Relaxed structures: Mg4CdO5

Films of Mg4CdO5 with (010) faces were cut to different thicknesses. Each has the bulk's composition, and bare surfaces. The in-plane lattice was held at the bulk's, and all atoms relaxed.

The (010) surface of Mg4CdO5 (Immm), 4.4 Å film, relaxed in PBE (GPAW):
20
Lattice="3.0718 0 0 0 15.5492 0 0 0 15.2033" pbc="T T F"
Cd 1.536 7.775 6.228
O 0 6.019 6.374
O 0 9.53 6.374
Mg 1.536 4.555 6.536
Mg 1.536 10.994 6.536
O 0 0 6.602
O 0 3.048 6.572
O 0 12.502 6.572
Mg 1.536 1.524 6.707
Mg 1.536 14.026 6.707
Mg 0 6.251 8.496
Mg 0 9.298 8.496
O 1.536 4.727 8.632
O 1.536 7.775 8.601
O 1.536 10.822 8.632
Mg 0 3.22 8.667
Mg 0 12.33 8.667
O 1.536 1.755 8.83
O 1.536 13.794 8.83
Cd 0 0 8.976

The (010) surface of Mg4CdO5 (Immm), 6.6 Å film, relaxed in PBE (GPAW):
30
Lattice="3.0718 0 0 0 15.5492 0 0 0 17.4065" pbc="T T F"
O 0 0 6.417
Cd 1.536 7.775 6.353
O 0 3.079 6.55
O 0 6.038 6.517
O 0 9.511 6.517
O 0 12.47 6.55
Mg 1.536 1.576 6.579
Mg 1.536 4.59 6.607
Mg 1.536 10.959 6.607
Mg 1.536 13.973 6.579
Cd 0 0 8.703
O 1.536 1.74 8.703
Mg 0 3.156 8.703
O 1.536 4.679 8.703
Mg 0 6.23 8.703
O 1.536 7.775 8.703
Mg 0 9.319 8.703
O 1.536 10.87 8.703
Mg 0 12.393 8.703
O 1.536 13.81 8.703
Mg 1.536 1.576 10.827
Mg 1.536 4.59 10.8
Mg 1.536 10.959 10.8
Mg 1.536 13.973 10.827
O 0 3.079 10.857
O 0 6.038 10.889
O 0 9.511 10.889
O 0 12.47 10.857
O 0 0 10.99
Cd 1.536 7.775 11.053

The (010) surface of Mg4CdO5 (Immm), 8.8 Å film, relaxed in PBE (GPAW):
40
Lattice="3.0718 0 0 0 15.5492 0 0 0 19.6098" pbc="T T F"
Cd 1.536 7.775 6.309
O 0 0 6.451
O 0 6.023 6.494
O 0 9.526 6.494
Mg 1.536 1.57 6.62
O 0 3.063 6.576
Mg 1.536 4.566 6.609
Mg 1.536 10.983 6.609
O 0 12.486 6.576
Mg 1.536 13.979 6.62
O 1.536 7.775 8.629
Cd 0 0 8.729
Mg 0 3.149 8.745
O 1.536 4.674 8.709
Mg 0 6.196 8.657
Mg 0 9.353 8.657
O 1.536 10.875 8.709
Mg 0 12.4 8.745
O 1.536 1.741 8.764
O 1.536 13.809 8.764
O 0 6.034 10.846
O 0 9.515 10.846
O 0 3.101 10.901
Mg 1.536 4.625 10.865
Cd 1.536 7.775 10.88
Mg 1.536 10.924 10.865
O 0 12.448 10.901
O 0 0 10.981
Mg 1.536 1.578 10.952
Mg 1.536 13.971 10.952
Mg 0 3.209 13.001
O 1.536 4.711 13.034
Mg 0 6.205 12.989
Mg 0 9.345 12.989
O 1.536 10.838 13.034
Mg 0 12.341 13.001
O 1.536 1.751 13.115
O 1.536 13.798 13.115
O 1.536 7.775 13.159
Cd 0 0 13.301
